Crystal record: MgPdZn2 (Fm-3m)

This crystal was built from MgAuZn2 (Fm-3m; itself made from AuAgCd2 by substitution) by replacing Au by Pd.

Structure relaxed by PBEsol in the program VASP. Relaxed separately: the machine-learned potential PET-OMat-S.

Computing times, on virtual CPUs of a shared server
Method | k-points | One run
PBEsol (VASP) | 10×10×10 | 30 s on 1 CPU
PET-OMat-S | n/a | under 1 s on 1 CPU
One run is the wall time to compute the 4-atom cell from scratch, at fixed geometry with those k-points, plus any analysis of its bands, orbitals and charges, which differs between methods.

A machine-learned potential finds that this structure, once disturbed, distorts and gains at least 58 meV per atom. The density of states is a broadened average over interpolated bands, and can be 20% or more from the value at the Fermi level itself. The Fermi velocity is from interpolated bands, which at times puts it 10 to 20% too low.

Property | PBEsol | PET-OMat-S
Formation energy (eV/atom) | −0.366 | −0.367
Volume per atom (Å³) | 14.72 | 15.43
Density of states at E_F (states/eV per atom) | 0.28 | n/a
Highest phonon at Γ (cm⁻¹) | 273 | 256
Mean Fermi velocity (10⁵ m/s) | 11.8 | n/a

It has no band gap in PBEsol.

At 0 K, PBEsol finds no imaginary vibration at the zone centre, though PET-OMat-S finds almost no stiffness against one strain.

The crystal is cubic (Fm-3m). Its primitive cell in POSCAR format:
MgPdZn2
1.0
0 3.0878 3.0878
3.0878 0 3.0878
3.0878 3.0878 0
Mg Zn Pd
1 2 1
Direct
0 0 0
0.25 0.25 0.25
0.75 0.75 0.75
0.5 0.5 0.5